Relaxed structures: Si8C7Ge

In Si8C7Ge, one Si atom in 16 (site 1 of 8) was replaced by B, Ga or In. All runs used one cell of 32 atoms, in which the atoms and the lattice relaxed.

B substituting for Si (site 1 of 8) in Si8C7Ge (Pm), 1 in 16, relaxed in PBE:
32
Lattice="0 -6.1978 0 -0.3856 0 -7.6069 7.6529 3.0989 -0.0021" pbc="T T T"
C 4.646 -3.099 -7.46
C 4.612 0 -7.499
Si -0.177 -4.603 -6.958
Si -0.177 -1.595 -6.958
Ge 1.523 -3.099 -6.83
Ge 1.457 0 -6.823
Si 4.734 -1.532 -6.31
Si 4.734 1.532 -6.31
C 6.44 -1.451 -5.404
C 6.44 1.451 -5.404
C 3.476 -4.644 -4.834
Si 2.355 -3.099 -4.755
C 3.476 -1.554 -4.834
Si 2.391 0 -4.776
Si 6.787 -3.099 -4.41
B 6.72 0 -4.4
C 0.809 -3.099 -3.605
C 0.91 0 -3.556
Si 4.438 -1.531 -3.238
Si 4.438 1.531 -3.238
C 5.539 0 -3.099
C 5.477 -3.099 -3.001
Si 1.136 -4.622 -2.51
Si 1.136 -1.575 -2.51
C 3.04 -4.647 -1.911
C 3.04 -1.551 -1.911
Si 6.305 0 -1.374
Si 6.32 -3.099 -1.312
C 7.371 -1.543 -1.161
C 7.371 1.543 -1.161
Si 3.413 -3.099 -0.904
Si 3.368 0 -0.895

Ga substituting for Si (site 1 of 8) in Si8C7Ge (Pm), 1 in 16, relaxed in PBE:
32
Lattice="0 -6.2701 0 -0.4109 0 -7.6889 7.7373 3.1351 0.019" pbc="T T T"
C 4.609 -3.135 -7.578
C 4.658 0 -7.524
Si -0.176 -4.725 -7.093
Si -0.176 -1.546 -7.093
Ge 1.466 -3.135 -6.859
Ge 1.51 0 -6.899
Si 4.753 -1.581 -6.393
Si 4.753 1.581 -6.393
C 6.466 -1.644 -5.594
C 6.466 1.644 -5.594
C 3.521 -4.706 -4.87
C 3.521 -1.564 -4.87
Si 2.431 -3.135 -4.799
Si 2.414 0 -4.823
Si 6.827 -3.135 -4.476
Ga 6.868 0 -4.427
C 0.912 0 -3.602
C 1.023 -3.135 -3.532
Si 4.434 -1.559 -3.223
Si 4.434 1.559 -3.223
C 5.514 -3.135 -3.039
C 5.438 0 -2.934
Si 1.177 -4.703 -2.506
Si 1.177 -1.567 -2.506
C 3.05 -4.708 -1.884
C 3.05 -1.562 -1.884
Si 6.356 -3.135 -1.335
Si 6.358 0 -1.311
C 7.437 -1.571 -1.179
C 7.437 1.571 -1.179
Si 3.383 -3.135 -0.88
Si 3.454 0 -0.89

In substituting for Si (site 1 of 8) in Si8C7Ge (Pm), 1 in 16, relaxed in PBE:
32
Lattice="0 -6.3086 0 -0.428 0 -7.7316 7.7884 3.1543 0.0336" pbc="T T T"
C 4.596 -3.154 -7.634
C 4.679 0 -7.538
Si -0.18 -4.78 -7.162
Si -0.18 -1.529 -7.162
Ge 1.441 -3.154 -6.877
Ge 1.527 0 -6.941
Si 4.763 -1.602 -6.434
Si 4.763 1.602 -6.434
C 6.478 -1.73 -5.689
C 6.478 1.73 -5.689
C 3.546 -4.739 -4.889
C 3.546 -1.57 -4.889
Si 2.471 -3.154 -4.819
Si 2.425 0 -4.85
Si 6.846 -3.154 -4.512
In 6.945 0 -4.429
C 0.918 0 -3.623
C 1.144 -3.154 -3.483
Si 4.433 -1.574 -3.213
Si 4.433 1.574 -3.213
C 5.536 -3.154 -3.055
C 5.388 0 -2.852
Si 1.201 -4.744 -2.5
Si 1.201 -1.565 -2.5
C 3.059 -4.742 -1.865
C 3.059 -1.567 -1.865
Si 6.383 -3.154 -1.344
Si 6.39 0 -1.28
C 7.479 -1.584 -1.185
C 7.479 1.584 -1.185
Si 3.377 -3.154 -0.868
Si 3.504 0 -0.887
